Tetragonal Cu2ZnPbTe4 from first principles

Cu2ZnPbTe4 was modelled from Cu2ZnGeTe4 (I-42m) by replacing Ge by Pb.

The geometry is from LDA (GPAW, 550 eV cutoff) under symmetry constraints. Values from the machine-learned potential PET-OMat-S follow a separate relaxation.

Computing times, on virtual CPUs of a shared server
Method | k-points | One run
LDA (GPAW) | 8×8×8 | 2.6 min on 8 CPUs
r2SCAN+D3(BJ) (GPAW) | 8×8×8 | 5 min on 8 CPUs
PET-OMat-S | n/a | under 1 s on 1 CPU
One run is the wall time to compute the 8-atom cell from scratch, at fixed geometry with those k-points, plus any analysis of its bands, orbitals and charges, which differs between methods.

The density of states is a broadened average over interpolated bands, and can be 20% or more from the value at the Fermi level itself.

Property | LDA | PET-OMat-S
Formation energy (eV/atom) | −0.129 | −0.192
Volume per atom (Å³) | 27.55 | 30.20
Bulk modulus (GPa) | n/a | 43
Density of states at E_F (states/eV per atom) | 0.28 | n/a
Highest phonon at Γ (cm⁻¹) | n/a | 182

It has no band gap in LDA, and the states at the Fermi level are mainly Te p and Cu d. Local-orbital RPBE in the program SIESTA disagrees on the volume per atom, giving 32.72 Å³.

At 0 K, local-orbital RPBE in the program SIESTA finds no imaginary vibration at the zone centre.

The crystal is tetragonal (I-42m). Its primitive cell in JSON:
{"lattice_angstrom": [[-3.0239, 3.0239, 6.0264], [3.0239, -3.0239, 6.0264], [3.0239, 3.0239, -6.0264]], "species": ["Cu", "Cu", "Zn", "Pb", "Te", "Te", "Te", "Te"], "fractional": [[0.75, 0.25, 0.5], [0.25, 0.75, 0.5], [0.0, 0.0, 0.0], [0.5, 0.5, 0.0], [0.3699, 0.3699, 0.4571], [0.6301, 0.0872, 0.0], [0.0872, 0.6301, 0.0], [0.9128, 0.9128, 0.5429]]}